Relaxed structures: Sr2NiMoO6

Films of Sr2NiMoO6 with (100) faces were cut to different thicknesses. Each has the bulk's composition, and bare surfaces. The in-plane lattice was held at the bulk's, and all atoms relaxed.

The (100) surface of Sr2NiMoO6 (I4/m), 5.6 Å film, spin-polarized, not the ground state, relaxed in PBE:
20
Lattice="7.9863 0 0 0 5.5715 0 0 0 18.2463" pbc="T T F"
O 0 3.786 6.523
O 3.993 1.094 6.93
Sr 2.084 5.343 7.46
Sr 5.902 5.343 7.46
O 0 0.887 7.915
Mo 0 2.781 7.99
Ni 3.993 2.384 8.226
O 1.889 2.667 8.201
O 6.098 2.667 8.201
O 3.993 4.384 8.802
O 0 3.974 9.444
O 2.104 0.119 10.046
O 5.882 0.119 10.046
Ni 0 0.402 10.02
Mo 3.993 0.005 10.257
O 3.993 1.899 10.331
Sr 1.909 3.014 10.786
Sr 6.077 3.014 10.786
O 0 1.692 11.316
O 3.993 4.571 11.723

The (100) surface of Sr2NiMoO6 (I4/m), 8.4 Å film, spin-polarized, not the ground state, relaxed in PBE:
30
Lattice="7.9863 0 0 0 5.5715 0 0 0 21.032" pbc="T T F"
O 0 4.214 6.418
O 3.993 1.335 6.675
O 0 1.238 7.321
Sr 2.12 0.11 7.494
Sr 5.866 0.11 7.494
Mo 0 3.019 7.709
Ni 3.993 2.73 7.847
O 1.931 2.914 7.884
O 6.055 2.914 7.884
O 3.993 4.517 8.869
O 0 3.851 9.417
O 3.993 1.618 9.497
Ni 0 0 10.516
O 2.015 0 10.516
Mo 3.993 0 10.516
O 5.971 0 10.516
Sr 2.035 2.786 10.516
Sr 5.952 2.786 10.516
O 3.993 3.953 11.535
O 0 1.72 11.615
O 3.993 1.054 12.163
O 1.931 2.657 13.148
O 6.055 2.657 13.148
Ni 3.993 2.842 13.185
Mo 0 2.553 13.323
Sr 2.12 5.462 13.538
Sr 5.866 5.462 13.538
O 0 4.334 13.711
O 3.993 4.237 14.357
O 0 1.357 14.614

The (100) surface of Sr2NiMoO6 (I4/m), 11.1 Å film, spin-polarized, not the ground state, relaxed in PBE:
40
Lattice="7.9863 0 0 0 5.5715 0 0 0 23.8177" pbc="T T F"
O 0 4.135 6.346
O 3.993 1.251 6.643
Sr 2.109 0.05 7.419
Sr 5.878 0.05 7.419
O 0 1.186 7.364
Mo 0 2.989 7.685
Ni 3.993 2.658 7.831
O 1.906 2.881 7.921
O 6.08 2.881 7.921
O 3.993 4.574 8.889
O 0 3.929 9.343
O 3.993 1.718 9.574
O 2.041 0.068 10.469
Mo 3.993 0.072 10.456
O 5.945 0.068 10.469
Sr 1.977 2.871 10.547
Sr 6.009 2.871 10.547
Ni 0 5.52 10.66
O 0 1.677 11.624
O 3.993 4.069 11.625
O 3.993 1.109 12.193
O 0 4.288 12.193
Ni 3.993 2.837 13.157
O 1.952 2.718 13.349
O 6.034 2.718 13.349
Sr 2.016 5.486 13.27
Sr 5.97 5.486 13.27
Mo 0 2.714 13.362
O 0 1.068 14.244
O 3.993 4.428 14.474
O 0 3.783 14.929
O 2.087 5.476 15.896
O 5.899 5.476 15.896
Ni 0 0.128 15.987
Mo 3.993 5.368 16.133
Sr 1.885 2.736 16.399
Sr 6.102 2.736 16.399
O 3.993 1.599 16.454
O 0 1.534 17.174
O 3.993 4.222 17.472
